LiMgCuSn (F-43m)

LiMgCuSn was modelled from LiMgPtSn (F-43m) by replacing Pt by Cu.

Our DFT code relaxed the cell in r2SCAN, with our DFT code's soft PAW datasets, plane waves to 500 eV, Gaussian smearing of 0.1 eV. A copy was also relaxed with the hybrid HSE06 (our DFT code).

Computing times, on virtual CPUs of a shared AMD EPYC server
Method | k-points | One run
r2SCAN (our DFT code) | 11×11×11 | 30 s on 1 CPU
OFR2 (VASP) | 11×11×11 | not given
revTPSS (VASP) | 11×11×11 | not given
HSE06 (our DFT code) | 9×9×9 | 37 s on 4 CPUs
HISS (our DFT code) | 9×9×9 | 52 s on 4 CPUs
One run is the wall time to compute the 4-atom cell from scratch, at fixed geometry with those k-points, plus any analysis of its bands, orbitals and charges, which differs between methods.

The plasma energy is the unscreened one, from the bands' slopes on the Fermi surface, which was sampled on a fine grid of its own, and not on the k-mesh. It is not the plasmon's energy, which is shifted by transitions between bands. Among metals that have been measured, Drude fits to optical data mostly come within 10% of such values for simple and noble metals. They are up to about 40% lower for transition metals and their compounds, and lower still for strongly correlated ones. The resistivity is only the part that phonons cause in a perfect, ordered crystal, by the Boltzmann equation with harmonic phonons and no thermal expansion. ABINIT's is scaled to our DFT code's PBEsol plasma energy. In tests, half of 74 compounds measured 1.1 to 2 times r2SCAN's value, or 1.2 to 2.1 times PBEsol's, in part from their defects. A quarter measured more, carbides often several times as much, and a few about a third less than was computed. HSE06 tends to make a metal's bands too wide and its moments too large, so a GGA is often nearer to measurement.

The crystal is cubic (F-43m). Its primitive cell in POSCAR format:
LiMgCuSn
1.0
0 3.2073 3.2073
3.2073 0 3.2073
3.2073 3.2073 0
Li Mg Sn Cu
1 1 1 1
Direct
0 0 0
0.75 0.75 0.75
0.25 0.25 0.25
0.5 0.5 0.5

Formation energy (eV/atom): r2SCAN gives −0.231, HSE06 gives −0.270
Volume per atom (Å³): r2SCAN gives 16.50, HSE06 gives 16.78
Resistivity from phonons at 300 K (mean over directions), in μΩ cm: r2SCAN gives 14.2
Drude plasma energy (mean over directions), in eV: r2SCAN gives 4.16

It has no band gap in r2SCAN, and the states at the Fermi level are mainly Sn p and Mg s. It has none in HSE06 or HISS either.

At 0 K, r2SCAN finds no imaginary vibration in a supercell of 256 atoms.